Relaxed structures: Sb4S3Te3

In Sb4S3Te3, every Sb atom was replaced by Ga, As or Bi. Each began in the structure of Sb4S3Te3, and the atoms and the lattice relaxed within its symmetry.

Sb4S3Te3 (Immm), unstable to distortion according to a learned potential, relaxed in PBE (CP2K):
{"group": "Immm", "cell": {"a": 4.027, "b": 6.123, "c": 22.672}, "sites": [["S", "2c", 0, 0, 0.5], ["S", "4i", 0, 0, 0.1065], ["Sb", "4j", 0, 0.5, 0.0927], ["Sb", "4j", 0, 0.5, 0.3137], ["Te", "2b", 0, 0.5, 0.5], ["Te", "4i", 0, 0, 0.3065]]}

Ga4S3Te3 (Immm), unstable to distortion according to a learned potential, relaxed in PBE (CP2K):
{"group": "Immm", "cell": {"a": 3.845, "b": 5.738, "c": 20.758}, "sites": [["Ga", "4j", 0, 0.5, 0.094], ["Ga", "4j", 0, 0.5, 0.3103], ["S", "2c", 0, 0, 0.5], ["S", "4i", 0, 0, 0.1148], ["Te", "2b", 0, 0.5, 0.5], ["Te", "4i", 0, 0, 0.3018]]}

Bi4S3Te3 (Immm), unstable to distortion according to a learned potential, relaxed in PBE (CP2K):
{"group": "Immm", "cell": {"a": 4.074, "b": 6.214, "c": 23.596}, "sites": [["Bi", "4j", 0, 0.5, 0.0915], ["Bi", "4j", 0, 0.5, 0.3121], ["S", "2c", 0, 0, 0.5], ["S", "4i", 0, 0, 0.1081], ["Te", "2b", 0, 0.5, 0.5], ["Te", "4i", 0, 0, 0.3065]]}

As4S3Te3 (Immm), held on the lattice of Sb4S3Te3, relaxed in LDA (VASP) (doubtful: a control may not isolate what it is meant to, or may not be quite as described):
{"group": "Immm", "cell": {"a": 3.802, "b": 5.928, "c": 22.725}, "sites": [["As", "4j", 0, 0.5, 0.0892], ["As", "4j", 0, 0.5, 0.3284], ["S", "2c", 0, 0, 0.5], ["S", "4i", 0, 0, 0.1046], ["Te", "2b", 0, 0.5, 0.5], ["Te", "4i", 0, 0, 0.3242]]}

As4S3Te3 (Immm), held on the lattice of Sb4S3Te3, relaxed in PBE (CP2K) (doubtful: a control may not isolate what it is meant to, or may not be quite as described):
{"group": "Immm", "cell": {"a": 4.011, "b": 6.122, "c": 22.774}, "sites": [["As", "4j", 0, 0.5, 0.0888], ["As", "4j", 0, 0.5, 0.3315], ["S", "2c", 0, 0, 0.5], ["S", "4i", 0, 0, 0.1049], ["Te", "2b", 0, 0.5, 0.5], ["Te", "4i", 0, 0, 0.3262]]}
